Relaxed structures: Fe3Co4

In Fe3Co4, one Co atom in 16 (site 2 of 2) was replaced by Mn, Ni or Cu. All runs used one cell of 28 atoms, in which the atoms and the lattice relaxed.

Fe3Co4 (R-3m), spin-polarized, relaxed in r2SCAN:
{"group": "R-3m", "cell": {"a": 4.0, "c": 17.17}, "sites": [["Co", "6c", 0, 0, 0.1418], ["Co", "6c", 0, 0, 0.2858], ["Fe", "3a", 0, 0, 0], ["Fe", "6c", 0, 0, 0.428]]}

Fe3Co4 (R-3m), spin-polarized, relaxed in HSE06:
{"group": "R-3m", "cell": {"a": 4.058, "c": 17.332}, "sites": [["Co", "6c", 0, 0, 0.1428], ["Co", "6c", 0, 0, 0.2857], ["Fe", "3a", 0, 0, 0], ["Fe", "6c", 0, 0, 0.4267]]}

Mn substituting for Co (site 2 of 2) in Fe3Co4 (R-3m), 1 in 16, spin-polarized, relaxed in r2SCAN:
{"group": "R3m", "cell": {"a": 8.022, "c": 17.199}, "sites": [["Co", "3a", 0, 0, 0.1404], ["Co", "3a", 0, 0, 0.7145], ["Co", "3a", 0, 0, 0.8577], ["Co", "9b", 0.0001, 0.5, 0.1424], ["Co", "9b", 0.0003, 0.5002, 0.8583], ["Co", "9b", 0.1667, 0.3334, 0.6192], ["Co", "9b", 0.1672, 0.3345, 0.0475], ["Fe", "3a", 0, 0, 0.43], ["Fe", "3a", 0, 0, 0.5722], ["Fe", "3a", 0, 0, 0.9998], ["Fe", "9b", 0.0058, 0.5029, 0.5714], ["Fe", "9b", 0.1669, 0.3339, 0.7612], ["Fe", "9b", 0.169, 0.3381, 0.3341], ["Mn", "3a", 0, 0, 0.2835]]}

Mn substituting for Co (site 2 of 2) in Fe3Co4 (R-3m), 1 in 16, spin-polarized, relaxed in PBEsol:
{"group": "R3m", "cell": {"a": 7.908, "c": 16.942}, "sites": [["Co", "3a", 0, 0, 0.1407], ["Co", "3a", 0, 0, 0.7139], ["Co", "3a", 0, 0, 0.8598], ["Co", "9b", 0.0001, 0.5, 0.2862], ["Co", "9b", 0.0001, 0.5001, 0.714], ["Co", "9b", 0.167, 0.334, 0.1927], ["Co", "9b", 0.1671, 0.3343, 0.4738], ["Fe", "3a", 0, 0, 0.4297], ["Fe", "3a", 0, 0, 0.5708], ["Fe", "3a", 0, 0, 0.9998], ["Fe", "9b", 0.0008, 0.5004, 0.5709], ["Fe", "9b", 0.1667, 0.3334, 0.7624], ["Fe", "9b", 0.1669, 0.3339, 0.3334], ["Mn", "3a", 0, 0, 0.2852]]}

Mn substituting for Co (site 2 of 2) in Fe3Co4 (R-3m), 1 in 16, spin-polarized, relaxed in HSE06:
{"group": "R3m", "cell": {"a": 8.168, "c": 17.365}, "sites": [["Co", "3a", 0, 0, 0.1395], ["Co", "3a", 0, 0, 0.7148], ["Co", "3a", 0, 0, 0.8565], ["Co", "9b", 0.0002, 0.5001, 0.2858], ["Co", "9b", 0.0002, 0.5001, 0.1433], ["Co", "9b", 0.0026, 0.5013, 0.858], ["Co", "9b", 0.1684, 0.3367, 0.0471], ["Fe", "3a", 0, 0, 0.4305], ["Fe", "3a", 0, 0, 0.5728], ["Fe", "3a", 0, 0, 0.9997], ["Fe", "9b", 0.0106, 0.5053, 0.5723], ["Fe", "9b", 0.1671, 0.3342, 0.7603], ["Fe", "9b", 0.1706, 0.3413, 0.3345], ["Mn", "3a", 0, 0, 0.2823]]}

Ni substituting for Co (site 2 of 2) in Fe3Co4 (R-3m), 1 in 16, spin-polarized, relaxed in r2SCAN:
{"group": "R3m", "cell": {"a": 8.001, "c": 17.17}, "sites": [["Co", "3a", 0, 0, 0.1404], ["Co", "3a", 0, 0, 0.7143], ["Co", "3a", 0, 0, 0.858], ["Co", "9b", 0.0001, 0.5, 0.2856], ["Co", "9b", 0.0006, 0.5003, 0.1416], ["Co", "9b", 0.0034, 0.5017, 0.8589], ["Co", "9b", 0.1678, 0.3355, 0.047], ["Fe", "3a", 0, 0, 0.0006], ["Fe", "3a", 0, 0, 0.4298], ["Fe", "3a", 0, 0, 0.5715], ["Fe", "9b", 0.0029, 0.5014, 0.5715], ["Fe", "9b", 0.1668, 0.3336, 0.7614], ["Fe", "9b", 0.168, 0.336, 0.3335], ["Ni", "3a", 0, 0, 0.2865]]}

Ni substituting for Co (site 2 of 2) in Fe3Co4 (R-3m), 1 in 16, spin-polarized, relaxed in PBEsol:
{"group": "R3m", "cell": {"a": 7.906, "c": 16.924}, "sites": [["Co", "3a", 0, 0, 0.139], ["Co", "3a", 0, 0, 0.7141], ["Co", "3a", 0, 0, 0.8593], ["Co", "9b", 0.0008, 0.5004, 0.1404], ["Co", "9b", 0.0026, 0.5013, 0.8601], ["Co", "9b", 0.1667, 0.3334, 0.6195], ["Co", "9b", 0.1676, 0.3351, 0.0467], ["Fe", "3a", 0, 0, 0.0002], ["Fe", "3a", 0, 0, 0.4304], ["Fe", "3a", 0, 0, 0.5708], ["Fe", "9b", 0.0021, 0.5011, 0.5706], ["Fe", "9b", 0.1667, 0.3335, 0.7626], ["Fe", "9b", 0.1678, 0.3355, 0.3335], ["Ni", "3a", 0, 0, 0.2863]]}

Ni substituting for Co (site 2 of 2) in Fe3Co4 (R-3m), 1 in 16, spin-polarized, relaxed in HSE06:
{"group": "R3m", "cell": {"a": 8.127, "c": 17.337}, "sites": [["Co", "3a", 0, 0, 0.1412], ["Co", "3a", 0, 0, 0.7145], ["Co", "3a", 0, 0, 0.8572], ["Co", "9b", 0.0001, 0.5, 0.1427], ["Co", "9b", 0.0018, 0.5009, 0.8579], ["Co", "9b", 0.1667, 0.3334, 0.619], ["Co", "9b", 0.1677, 0.3354, 0.0473], ["Fe", "3a", 0, 0, 0.0002], ["Fe", "3a", 0, 0, 0.429], ["Fe", "3a", 0, 0, 0.5725], ["Fe", "9b", 0.0026, 0.5013, 0.5723], ["Fe", "9b", 0.1668, 0.3335, 0.7604], ["Fe", "9b", 0.1682, 0.3364, 0.3337], ["Ni", "3a", 0, 0, 0.2856]]}

Cu substituting for Co (site 2 of 2) in Fe3Co4 (R-3m), 1 in 16, spin-polarized, relaxed in r2SCAN:
{"group": "R3m", "cell": {"a": 8.012, "c": 17.174}, "sites": [["Co", "3a", 0, 0, 0.1402], ["Co", "3a", 0, 0, 0.7145], ["Co", "3a", 0, 0, 0.8577], ["Co", "9b", 0.0005, 0.5003, 0.142], ["Co", "9b", 0.0023, 0.5011, 0.8585], ["Co", "9b", 0.1667, 0.3334, 0.6191], ["Co", "9b", 0.1675, 0.335, 0.0472], ["Cu", "3a", 0, 0, 0.285], ["Fe", "3a", 0, 0, 0.0003], ["Fe", "3a", 0, 0, 0.4296], ["Fe", "3a", 0, 0, 0.5722], ["Fe", "9b", 0.0002, 0.5001, 0.428], ["Fe", "9b", 0.0033, 0.5017, 0.5717], ["Fe", "9b", 0.168, 0.3359, 0.3336]]}

Cu substituting for Co (site 2 of 2) in Fe3Co4 (R-3m), 1 in 16, spin-polarized, relaxed in PBEsol:
{"group": "R3m", "cell": {"a": 7.913, "c": 16.931}, "sites": [["Co", "3a", 0, 0, 0.1388], ["Co", "3a", 0, 0, 0.7141], ["Co", "3a", 0, 0, 0.8594], ["Co", "9b", 0.0001, 0.5001, 0.8598], ["Co", "9b", 0.1667, 0.3334, 0.4738], ["Co", "9b", 0.1667, 0.3334, 0.6197], ["Co", "9b", 0.1669, 0.3339, 0.047], ["Cu", "3a", 0, 0, 0.2847], ["Fe", "3a", 0, 0, 0.0002], ["Fe", "3a", 0, 0, 0.4305], ["Fe", "3a", 0, 0, 0.5711], ["Fe", "9b", 0.0001, 0.5001, 0.4293], ["Fe", "9b", 0.0026, 0.5013, 0.5707], ["Fe", "9b", 0.1677, 0.3353, 0.3335]]}

Cu substituting for Co (site 2 of 2) in Fe3Co4 (R-3m), 1 in 16, spin-polarized, relaxed in HSE06:
{"group": "R3m", "cell": {"a": 8.129, "c": 17.354}, "sites": [["Co", "3a", 0, 0, 0.1414], ["Co", "3a", 0, 0, 0.715], ["Co", "3a", 0, 0, 0.8565], ["Co", "9b", 0.0001, 0.5, 0.2856], ["Co", "9b", 0.0006, 0.5003, 0.1424], ["Co", "9b", 0.0035, 0.5017, 0.8578], ["Co", "9b", 0.1678, 0.3356, 0.0472], ["Cu", "3a", 0, 0, 0.286], ["Fe", "3a", 0, 0, 0.001], ["Fe", "3a", 0, 0, 0.4298], ["Fe", "3a", 0, 0, 0.5729], ["Fe", "9b", 0.005, 0.5025, 0.5726], ["Fe", "9b", 0.1669, 0.3337, 0.7597], ["Fe", "9b", 0.1686, 0.3373, 0.3338]]}
